Relaxed structures: AlVO4

Films of AlVO4 were cut with (100) or (110) faces. Each has the bulk's composition, and bare surfaces. Indices refer to the conventional cell of the ordered crystal (Cmcm). The in-plane lattice was held at the bulk's, and all atoms relaxed.

AlVO4 (Cmcm), relaxed in HSE06 (VASP):
{"group": "Cmcm", "cell": {"a": 5.487, "b": 8.089, "c": 5.838}, "sites": [["Al", "4a", 0, 0, 0], ["O", "8f", 0, 0.2325, 0.5286], ["O", "8g", 0.229, 0.0213, 0.25], ["V", "4c", 0, 0.3566, 0.75]]}

The (110) surface of AlVO4 (Cmcm), 9.1 Å film, relaxed in HSE06 (VASP):
24
Lattice="4.8851 0.0001 0 -0.0001 5.8432 0 0 0 20.8063" pbc="T T F"
O 0.323 0.187 7.15
O 0.323 2.735 7.15
O 2.551 4.383 7.072
O 2.752 1.461 7.307
V 4.451 1.461 7.834
Al 1.977 3.03 7.906
Al 1.977 5.736 7.906
O 3.46 2.996 9.215
O 0.949 4.383 9.16
O 3.46 5.77 9.215
O 1.026 1.461 9.256
V 4.259 4.383 9.763
V 1.097 1.461 11.043
O 1.896 0.074 11.591
O 4.406 1.461 11.647
O 1.896 2.848 11.591
O 4.329 4.383 11.55
Al 3.379 0.108 12.901
Al 3.379 2.814 12.901
V 0.905 4.383 12.973
O 2.604 4.383 13.499
O 2.805 1.461 13.735
O 0.148 3.109 13.656
O 0.148 5.657 13.656
